Relaxed structures: TaMoNiAl

The amount of Re in TaMoNiAl was varied, by putting it in place of one Mo atom in cells of 32 and 16 atoms. In each cell the atoms and the lattice relaxed.

TaMoNiAl (F-43m), relaxed in HISS:
{"group": "F-43m", "cell": {"a": 6.141}, "sites": [["Al", "4b", 0, 0, 0.5], ["Mo", "4c", 0.25, 0.25, 0.25], ["Ni", "4d", 0.25, 0.25, 0.75], ["Ta", "4a", 0, 0, 0]]}

TaMoNiAl (F-43m), relaxed in HSE06:
{"group": "F-43m", "cell": {"a": 6.158}, "sites": [["Al", "4b", 0, 0, 0.5], ["Mo", "4c", 0.25, 0.25, 0.25], ["Ni", "4d", 0.25, 0.25, 0.75], ["Ta", "4a", 0, 0, 0]]}

Re substituting for Mo in TaMoNiAl (F-43m), 12.5% Re, relaxed in r2SCAN:
{"group": "F-43m", "cell": {"a": 12.324}, "sites": [["Al", "16e", 0.1246, 0.1246, 0.8754], ["Al", "16e", 0.1253, 0.1253, 0.3747], ["Mo", "4d", 0.25, 0.25, 0.75], ["Mo", "24f", 0, 0, 0.2498], ["Ni", "4a", 0, 0, 0], ["Ni", "4b", 0, 0, 0.5], ["Ni", "24g", 0.0006, 0.25, 0.25], ["Re", "4c", 0.25, 0.25, 0.25], ["Ta", "16e", 0.125, 0.125, 0.625], ["Ta", "16e", 0.1256, 0.1256, 0.1256]]}

Re substituting for Mo in TaMoNiAl (F-43m), 12.5% Re, relaxed in PBEsol:
{"group": "F-43m", "cell": {"a": 12.266}, "sites": [["Al", "16e", 0.1247, 0.1247, 0.1247], ["Al", "16e", 0.1253, 0.1253, 0.6253], ["Mo", "4b", 0, 0, 0.5], ["Mo", "24g", 0.0001, 0.25, 0.75], ["Ni", "4c", 0.25, 0.25, 0.25], ["Ni", "4d", 0.25, 0.25, 0.75], ["Ni", "24f", 0, 0, 0.2496], ["Re", "4a", 0, 0, 0], ["Ta", "16e", 0.1245, 0.1245, 0.8755], ["Ta", "16e", 0.1249, 0.1249, 0.3751]]}

Re substituting for Mo in TaMoNiAl (F-43m), 12.5% Re, relaxed in HISS:
{"group": "F-43m", "cell": {"a": 12.276}, "sites": [["Al", "16e", 0.1246, 0.1246, 0.3754], ["Al", "16e", 0.1255, 0.1255, 0.8745], ["Mo", "4a", 0, 0, 0], ["Mo", "24g", 0.0002, 0.25, 0.75], ["Ni", "4c", 0.25, 0.25, 0.25], ["Ni", "4d", 0.25, 0.25, 0.75], ["Ni", "24f", 0, 0, 0.2509], ["Re", "4b", 0, 0, 0.5], ["Ta", "16e", 0.1242, 0.1242, 0.6242], ["Ta", "16e", 0.1251, 0.1251, 0.1251]]}

Re substituting for Mo in TaMoNiAl (F-43m), 12.5% Re, relaxed in HSE06:
{"group": "F-43m", "cell": {"a": 12.309}, "sites": [["Al", "16e", 0.1247, 0.1247, 0.3753], ["Al", "16e", 0.1254, 0.1254, 0.8746], ["Mo", "4a", 0, 0, 0], ["Mo", "24g", 0.0002, 0.25, 0.75], ["Ni", "4c", 0.25, 0.25, 0.25], ["Ni", "4d", 0.25, 0.25, 0.75], ["Ni", "24f", 0, 0, 0.2508], ["Re", "4b", 0, 0, 0.5], ["Ta", "16e", 0.1243, 0.1243, 0.6243], ["Ta", "16e", 0.125, 0.125, 0.125]]}

Re substituting for Mo in TaMoNiAl (F-43m), 25% Re, relaxed in r2SCAN:
{"group": "P-43m", "cell": {"a": 6.157}, "sites": [["Al", "4e", 0.2499, 0.2499, 0.2499], ["Mo", "3d", 0, 0, 0.5], ["Ni", "1a", 0, 0, 0], ["Ni", "3c", 0, 0.5, 0.5], ["Re", "1b", 0.5, 0.5, 0.5], ["Ta", "4e", 0.2516, 0.2516, 0.7484]]}

Re substituting for Mo in TaMoNiAl (F-43m), 25% Re, relaxed in PBEsol:
{"group": "P-43m", "cell": {"a": 6.13}, "sites": [["Al", "4e", 0.2501, 0.2501, 0.2501], ["Mo", "3d", 0, 0, 0.5], ["Ni", "1a", 0, 0, 0], ["Ni", "3c", 0, 0.5, 0.5], ["Re", "1b", 0.5, 0.5, 0.5], ["Ta", "4e", 0.2512, 0.2512, 0.7488]]}

Re substituting for Mo in TaMoNiAl (F-43m), 25% Re, relaxed in HISS:
{"group": "P-43m", "cell": {"a": 6.133}, "sites": [["Al", "4e", 0.2496, 0.2496, 0.2496], ["Mo", "3d", 0, 0, 0.5], ["Ni", "1a", 0, 0, 0], ["Ni", "3c", 0, 0.5, 0.5], ["Re", "1b", 0.5, 0.5, 0.5], ["Ta", "4e", 0.2518, 0.2518, 0.7482]]}

Re substituting for Mo in TaMoNiAl (F-43m), 25% Re, relaxed in HSE06:
{"group": "P-43m", "cell": {"a": 6.15}, "sites": [["Al", "4e", 0.2497, 0.2497, 0.2497], ["Mo", "3d", 0, 0, 0.5], ["Ni", "1a", 0, 0, 0], ["Ni", "3c", 0, 0.5, 0.5], ["Re", "1b", 0.5, 0.5, 0.5], ["Ta", "4e", 0.2518, 0.2518, 0.7482]]}
